Relaxed structures: CaZrTi2O7

In CaZrTi2O7, every Ca atom was replaced by Sr or Ba. Each began in the structure of CaZrTi2O7, and the atoms and the lattice relaxed within its symmetry.

CaZrTi2O7 (C2), relaxed in PBEsol (GPAW):
{"group": "C2", "cell": {"a": 6.622, "b": 9.111, "c": 5.163, "beta": 100.48}, "sites": [["Ca", "2a", 0, 0.9885, 0], ["O", "2b", 0, 0.2656, 0.5], ["O", "4c", 0.0752, 0.7883, 0.2733], ["O", "4c", 0.2039, 0.4643, 0.2118], ["O", "4c", 0.247, 0.6305, 0.8021], ["Ti", "4c", 0.2479, 0.292, 0.4019], ["Zr", "2a", 0, 0.6077, 0]]}

CaZrTi2O7 (C2), relaxed in r2SCAN-L (VASP):
{"group": "C2", "cell": {"a": 6.683, "b": 9.13, "c": 5.171, "beta": 100.61}, "sites": [["Ca", "2a", 0, 0.9896, 0], ["O", "2b", 0, 0.264, 0.5], ["O", "4c", 0.0776, 0.789, 0.2732], ["O", "4c", 0.2049, 0.4639, 0.2131], ["O", "4c", 0.2455, 0.6305, 0.7998], ["Ti", "4c", 0.2461, 0.2919, 0.4039], ["Zr", "2a", 0, 0.6076, 0]]}

CaZrTi2O7 (C2), relaxed in revTPSS (VASP):
{"group": "C2", "cell": {"a": 6.63, "b": 9.255, "c": 5.224, "beta": 100.12}, "sites": [["Ca", "2a", 0, 0.9865, 0], ["O", "2b", 0, 0.2684, 0.5], ["O", "4c", 0.0717, 0.7881, 0.2741], ["O", "4c", 0.2041, 0.4643, 0.2099], ["O", "4c", 0.2488, 0.6302, 0.8022], ["Ti", "4c", 0.2489, 0.7924, 0.6001], ["Zr", "2a", 0, 0.6068, 0]]}

CaZrTi2O7 (C2), relaxed in optB88-vdW (SIESTA):
{"group": "C2", "cell": {"a": 6.791, "b": 9.104, "c": 5.181, "beta": 100.68}, "sites": [["Ca", "2a", 0, 0.9932, 0], ["O", "2b", 0, 0.2586, 0.5], ["O", "4c", 0.0809, 0.7906, 0.271], ["O", "4c", 0.2049, 0.4644, 0.2156], ["O", "4c", 0.2413, 0.6297, 0.7962], ["Ti", "4c", 0.2437, 0.2916, 0.4077], ["Zr", "2a", 0, 0.6075, 0]]}

SrZrTi2O7 (C2), relaxed in PBEsol (GPAW):
{"group": "C2", "cell": {"a": 7.249, "b": 8.912, "c": 5.027, "beta": 100.43}, "sites": [["O", "2b", 0, 0.2218, 0.5], ["O", "4c", 0.1067, 0.7924, 0.263], ["O", "4c", 0.1854, 0.4617, 0.225], ["O", "4c", 0.2178, 0.6401, 0.7897], ["Sr", "2a", 0, 0.0134, 0], ["Ti", "4c", 0.2255, 0.289, 0.4244], ["Zr", "2a", 0, 0.6103, 0]]}

SrZrTi2O7 (C2), relaxed in r2SCAN (VASP):
{"group": "C2", "cell": {"a": 7.318, "b": 8.944, "c": 5.034, "beta": 100.4}, "sites": [["O", "2b", 0, 0.2187, 0.5], ["O", "4c", 0.1098, 0.7931, 0.263], ["O", "4c", 0.1832, 0.4608, 0.227], ["O", "4c", 0.2168, 0.6414, 0.7887], ["Sr", "2a", 0, 0.015, 0], ["Ti", "4c", 0.2236, 0.2885, 0.4258], ["Zr", "2a", 0, 0.6106, 0]]}

SrZrTi2O7 (C2), relaxed in r2SCAN-L (VASP):
{"group": "C2", "cell": {"a": 7.319, "b": 8.937, "c": 5.035, "beta": 100.39}, "sites": [["O", "2b", 0, 0.218, 0.5], ["O", "4c", 0.11, 0.7936, 0.2624], ["O", "4c", 0.1836, 0.4609, 0.2268], ["O", "4c", 0.2164, 0.6409, 0.7876], ["Sr", "2a", 0, 0.0155, 0], ["Ti", "4c", 0.2236, 0.2885, 0.4261], ["Zr", "2a", 0, 0.6107, 0]]}

SrZrTi2O7 (C2), relaxed in revTPSS (VASP):
{"group": "C2", "cell": {"a": 7.31, "b": 8.994, "c": 5.081, "beta": 100.28}, "sites": [["O", "2b", 0, 0.2222, 0.5], ["O", "4c", 0.1057, 0.7926, 0.2624], ["O", "4c", 0.1861, 0.4619, 0.2242], ["O", "4c", 0.2177, 0.6391, 0.7889], ["Sr", "2a", 0, 0.0139, 0], ["Ti", "4c", 0.2265, 0.2893, 0.4248], ["Zr", "2a", 0, 0.61, 0]]}

SrZrTi2O7 (C2), relaxed in optB88-vdW (SIESTA):
{"group": "C2", "cell": {"a": 7.375, "b": 8.933, "c": 5.05, "beta": 100.11}, "sites": [["O", "2b", 0, 0.2158, 0.5], ["O", "4c", 0.1108, 0.7948, 0.26], ["O", "4c", 0.1841, 0.461, 0.2272], ["O", "4c", 0.2142, 0.6397, 0.783], ["Sr", "2a", 0, 0.0181, 0], ["Ti", "4c", 0.2238, 0.2885, 0.4292], ["Zr", "2a", 0, 0.61, 0]]}

BaZrTi2O7 (C2), relaxed in PBEsol (GPAW):
{"group": "C2", "cell": {"a": 7.513, "b": 9.023, "c": 4.981, "beta": 99.53}, "sites": [["Ba", "2a", 0, 0.0223, 0], ["O", "2b", 0, 0.2096, 0.5], ["O", "4c", 0.1223, 0.7886, 0.2588], ["O", "4c", 0.1711, 0.4591, 0.2308], ["O", "4c", 0.2049, 0.6494, 0.7817], ["Ti", "4c", 0.2178, 0.2882, 0.432], ["Zr", "2a", 0, 0.6095, 0]]}

BaZrTi2O7 (C2), relaxed in r2SCAN (VASP):
{"group": "C2", "cell": {"a": 7.55, "b": 9.061, "c": 5.002, "beta": 99.54}, "sites": [["Ba", "2a", 0, 0.0222, 0], ["O", "2b", 0, 0.2102, 0.5], ["O", "4c", 0.1236, 0.7891, 0.2594], ["O", "4c", 0.1703, 0.4583, 0.2318], ["O", "4c", 0.2053, 0.6495, 0.781], ["Ti", "4c", 0.2173, 0.288, 0.4319], ["Zr", "2a", 0, 0.6096, 0]]}

BaZrTi2O7 (C2), relaxed in r2SCAN-L (VASP):
{"group": "C2", "cell": {"a": 7.549, "b": 9.045, "c": 5.003, "beta": 99.49}, "sites": [["Ba", "2a", 0, 0.0228, 0], ["O", "2b", 0, 0.2094, 0.5], ["O", "4c", 0.1236, 0.7897, 0.2584], ["O", "4c", 0.1708, 0.4584, 0.2317], ["O", "4c", 0.2049, 0.6489, 0.7796], ["Ti", "4c", 0.2174, 0.288, 0.4327], ["Zr", "2a", 0, 0.6096, 0]]}

BaZrTi2O7 (C2), relaxed in revTPSS (VASP):
{"group": "C2", "cell": {"a": 7.572, "b": 9.083, "c": 5.035, "beta": 99.45}, "sites": [["Ba", "2a", 0, 0.0226, 0], ["O", "2b", 0, 0.21, 0.5], ["O", "4c", 0.121, 0.7896, 0.2575], ["O", "4c", 0.1718, 0.4592, 0.23], ["O", "4c", 0.2055, 0.6477, 0.7811], ["Ti", "4c", 0.2187, 0.2884, 0.4325], ["Zr", "2a", 0, 0.6094, 0]]}

BaZrTi2O7 (C2), relaxed in optB88-vdW (SIESTA):
{"group": "C2", "cell": {"a": 7.598, "b": 9.049, "c": 5.024, "beta": 99.14}, "sites": [["Ba", "2a", 0, 0.0258, 0], ["O", "2b", 0, 0.2083, 0.5], ["O", "4c", 0.1247, 0.7906, 0.2554], ["O", "4c", 0.1717, 0.4582, 0.2311], ["O", "4c", 0.2024, 0.6475, 0.7738], ["Ti", "4c", 0.2182, 0.2882, 0.4356], ["Zr", "2a", 0, 0.6088, 0]]}

SrZrTi2O7 (C2), held on the lattice of CaZrTi2O7, relaxed in HSE06 (VASP):
{"group": "C2", "cell": {"a": 6.68, "b": 9.136, "c": 5.157, "beta": 100.93}, "sites": [["O", "2b", 0, 0.2451, 0.5], ["O", "4c", 0.0896, 0.7883, 0.2746], ["O", "4c", 0.1936, 0.463, 0.2216], ["O", "4c", 0.2309, 0.6371, 0.7939], ["Sr", "2a", 0, 0.9976, 0], ["Ti", "4c", 0.2398, 0.2919, 0.409], ["Zr", "2a", 0, 0.6087, 0]]}

SrZrTi2O7 (C2), held on the lattice of CaZrTi2O7, relaxed in PBEsol (GPAW):
{"group": "C2", "cell": {"a": 6.622, "b": 9.111, "c": 5.163, "beta": 100.48}, "sites": [["O", "2b", 0, 0.2492, 0.5], ["O", "4c", 0.084, 0.7894, 0.2721], ["O", "4c", 0.1955, 0.4643, 0.2186], ["O", "4c", 0.229, 0.6318, 0.7851], ["Sr", "2a", 0, 0.9988, 0], ["Ti", "4c", 0.2454, 0.2926, 0.4092], ["Zr", "2a", 0, 0.6078, 0]]}

SrZrTi2O7 (C2), held on the lattice of CaZrTi2O7, relaxed in r2SCAN (VASP):
{"group": "C2", "cell": {"a": 6.695, "b": 9.139, "c": 5.17, "beta": 100.65}, "sites": [["O", "2b", 0, 0.2444, 0.5], ["O", "4c", 0.0883, 0.7899, 0.2718], ["O", "4c", 0.1949, 0.4634, 0.2204], ["O", "4c", 0.2272, 0.6336, 0.785], ["Sr", "2a", 0, 0.0008, 0], ["Ti", "4c", 0.242, 0.2923, 0.4112], ["Zr", "2a", 0, 0.6081, 0]]}

SrZrTi2O7 (C2), held on the lattice of CaZrTi2O7, relaxed in r2SCAN-L (VASP):
{"group": "C2", "cell": {"a": 6.683, "b": 9.131, "c": 5.171, "beta": 100.62}, "sites": [["O", "2b", 0, 0.2445, 0.5], ["O", "4c", 0.088, 0.7905, 0.2711], ["O", "4c", 0.1957, 0.4636, 0.2203], ["O", "4c", 0.2262, 0.6324, 0.7822], ["Sr", "2a", 0, 0.0014, 0], ["Ti", "4c", 0.2427, 0.2924, 0.4115], ["Zr", "2a", 0, 0.6081, 0]]}

SrZrTi2O7 (C2), held on the lattice of CaZrTi2O7, relaxed in revTPSS (VASP):
{"group": "C2", "cell": {"a": 6.632, "b": 9.253, "c": 5.224, "beta": 100.12}, "sites": [["O", "2b", 0, 0.2531, 0.5], ["O", "4c", 0.0784, 0.789, 0.2739], ["O", "4c", 0.1949, 0.4645, 0.2183], ["O", "4c", 0.2324, 0.6312, 0.7874], ["Sr", "2a", 0, 0.9965, 0], ["Ti", "4c", 0.2491, 0.2929, 0.4067], ["Zr", "2a", 0, 0.607, 0]]}

SrZrTi2O7 (C2), held on the lattice of CaZrTi2O7, relaxed in optB88-vdW (SIESTA):
{"group": "C2", "cell": {"a": 6.791, "b": 9.104, "c": 5.181, "beta": 100.68}, "sites": [["O", "2b", 0, 0.2376, 0.5], ["O", "4c", 0.0935, 0.7926, 0.2668], ["O", "4c", 0.1962, 0.4634, 0.2203], ["O", "4c", 0.2204, 0.6315, 0.7754], ["Sr", "2a", 0, 0.0067, 0], ["Ti", "4c", 0.2396, 0.2922, 0.4161], ["Zr", "2a", 0, 0.6082, 0]]}
